Relaxed structures: KIO3

The crystal structure of KIO3 was changed from P1 to R3 or R3m. The composition was held, and the atoms and the lattice relaxed within each structure's symmetry.

KIO3 (P1), relaxed in r2SCAN (VASP) (doubtful):
20
Lattice="7.6742 0.003 -0.0001 -2.5107 7.266 0.001 -2.5544 -3.6072 6.3056" pbc="T T T"
K 6.342 3.544 0
K 1.322 7.079 0.031
I 2.504 3.512 0.062
O 3.472 5.052 0.143
O 3.643 2.409 0.943
O -1.239 6.301 0.889
O -0.876 0.718 1.358
O 1.3 3.871 1.374
O -1.871 3.453 2.909
O 3.814 -0.589 2.953
K 3.861 5.532 3.034
I 2.476 -1.796 3.181
I 4.951 1.869 3.159
K 0.964 1.856 3.262
O 1.281 -0.767 4.078
O 3.505 2.429 4.099
O -1.703 1.225 4.526
O 0.656 4.529 4.575
O -1.536 -2.195 5.763
I 2.635 3.64 6.267

KIO3 (P1), relaxed in PBE (Quantum ESPRESSO):
20
Lattice="7.7959 0.0215 0.052 -2.533 7.3781 0.0593 -2.5607 -3.6066 6.4383" pbc="T T T"
I 2.559 3.563 0.149
K 6.474 3.663 0.14
K 1.389 7.188 0.14
O 3.547 5.131 0.227
O -1.213 6.411 0.96
O 3.692 2.413 1.051
O -0.899 0.738 1.379
O 1.283 3.932 1.439
O 3.91 -0.565 3.038
O -1.901 3.566 2.958
K 6.503 -1.678 3.16
I 2.541 -1.785 3.291
I 5.045 1.971 3.327
K 1.019 1.911 3.386
O 1.306 -0.749 4.2
O 3.569 2.518 4.296
O -1.671 1.294 4.634
O 0.701 4.58 4.735
O -1.526 -2.135 5.861
I -5.044 3.774 6.463

KIO3 (P1), relaxed in PBE+D3 (CP2K):
20
Lattice="7.7906 -0.011 0.0171 -2.562 7.3437 0.0441 -2.5724 -3.5966 6.3964" pbc="T T T"
I 2.521 3.531 0.109
K 1.338 7.135 0.087
O 3.647 5.06 0.196
O 3.524 2.298 1.149
O -1.263 6.501 1.07
O 6.698 0.763 1.329
O 1.184 4.048 1.359
O -1.903 3.606 2.856
K 6.484 -1.72 3.08
O 3.926 -0.558 3.076
K 1.119 1.791 3.23
I 5.065 1.921 3.239
I -0.019 5.497 3.298
O 1.302 -0.857 4.3
O 3.609 2.454 4.338
O -1.538 1.258 4.544
O 0.724 4.361 4.626
O -1.624 -2.022 5.784
K 3.833 0.042 6.378
I 2.656 3.762 6.403

KIO3 (R3m), started as R3, unstable to distortion according to a learned potential, relaxed in PBEsol+D3(BJ) (GPAW):
{"group": "R3m", "cell": {"a": 6.089, "c": 7.584}, "sites": [["I", "3a", 0, 0, 0.0129], ["K", "3a", 0, 0, 0.5159], ["O", "9b", 0.022, 0.511, 0.5581]]}

KIO3 (R3m), started as R3, unstable to distortion according to a learned potential, relaxed in PBE+D3 (CP2K):
{"group": "R3m", "cell": {"a": 6.316, "c": 7.997}, "sites": [["I", "3a", 0, 0, 0.0057], ["K", "3a", 0, 0, 0.5106], ["O", "9b", 0.0253, 0.5126, 0.5623]]}
